Relaxed structures: Lu2Si2O7

Biaxial strain was applied to Lu2Si2O7 in the (010) plane. Positive strain is tensile. The atoms and the rest of the lattice relaxed, so that the only stress is the imposed one.

Lu2Si2O7 (C2/m), -1% biaxial strain in the (010) plane, relaxed in PBEsol (VASP):
{"group": "C2/m", "cell": {"a": 6.678, "b": 8.933, "c": 4.693, "beta": 102.02}, "sites": [["Lu", "4g", 0, 0.3081, 0], ["O", "2c", 0, 0, 0.5], ["O", "4i", 0.111, 0.5, 0.2834], ["O", "8j", 0.2357, 0.152, 0.2175], ["Si", "4i", 0.222, 0, 0.4088]]}

Lu2Si2O7 (C2/m), +1% biaxial strain in the (010) plane, relaxed in PBEsol (VASP):
{"group": "C2/m", "cell": {"a": 6.813, "b": 8.743, "c": 4.788, "beta": 102.02}, "sites": [["Lu", "4g", 0, 0.3067, 0], ["O", "2c", 0, 0, 0.5], ["O", "4i", 0.1147, 0.5, 0.2841], ["O", "8j", 0.2376, 0.1532, 0.22], ["Si", "4i", 0.2209, 0, 0.4131]]}

Lu2Si2O7 (C2/m), +2% biaxial strain in the (010) plane, relaxed in PBEsol (VASP):
{"group": "C2/m", "cell": {"a": 6.88, "b": 8.653, "c": 4.835, "beta": 102.02}, "sites": [["Lu", "4g", 0, 0.306, 0], ["O", "2c", 0, 0, 0.5], ["O", "4i", 0.1164, 0.5, 0.2845], ["O", "8j", 0.2383, 0.1538, 0.2213], ["Si", "4i", 0.2204, 0, 0.4151]]}

Lu2Si2O7 (C2/m), +2% biaxial strain in the (010) plane, other dimensions held, relaxed in PBEsol (VASP):
{"group": "C2/m", "cell": {"a": 6.88, "b": 8.835, "c": 4.835, "beta": 102.02}, "sites": [["Lu", "4g", 0, 0.3082, 0], ["O", "2c", 0, 0, 0.5], ["O", "4i", 0.1166, 0.5, 0.2866], ["O", "8j", 0.2356, 0.1519, 0.2181], ["Si", "4i", 0.2191, 0, 0.4117]]}
